Relaxed structures: HfTi3O8

In HfTi3O8, every Ti atom was replaced by Si, Zr or Sn. Each began in the structure of HfTi3O8, and the atoms and the lattice relaxed within its symmetry.

HfSi3O8 (Cmmm), relaxed in PBEsol (VASP):
{"group": "Cmmm", "cell": {"a": 6.032, "b": 6.27, "c": 5.693}, "sites": [["Hf", "2b", 0, 0.5, 0], ["O", "4i", 0, 0.1751, 0], ["O", "4j", 0, 0.1953, 0.5], ["O", "8o", 0.2048, 0.5, 0.2784], ["Si", "2c", 0, 0.5, 0.5], ["Si", "4k", 0, 0, 0.2619]]}

HfZr3O8 (Cmmm), relaxed in PBEsol (VASP):
{"group": "Cmmm", "cell": {"a": 6.845, "b": 6.852, "c": 6.464}, "sites": [["Hf", "2b", 0, 0.5, 0], ["O", "4g", 0.1962, 0, 0], ["O", "4h", 0.1943, 0, 0.5], ["O", "8n", 0, 0.3063, 0.2476], ["Zr", "2c", 0, 0.5, 0.5], ["Zr", "4k", 0, 0, 0.2492]]}

HfZr3O8 (Cmmm), held on the lattice of HfTi3O8, relaxed in PBEsol (VASP):
{"group": "Cmmm", "cell": {"a": 6.551, "b": 6.592, "c": 6.026}, "sites": [["Hf", "2b", 0, 0.5, 0], ["O", "4i", 0, 0.2006, 0], ["O", "4j", 0, 0.1989, 0.5], ["O", "8o", 0.1981, 0.5, 0.248], ["Zr", "2c", 0, 0.5, 0.5], ["Zr", "4k", 0, 0, 0.2494]]}
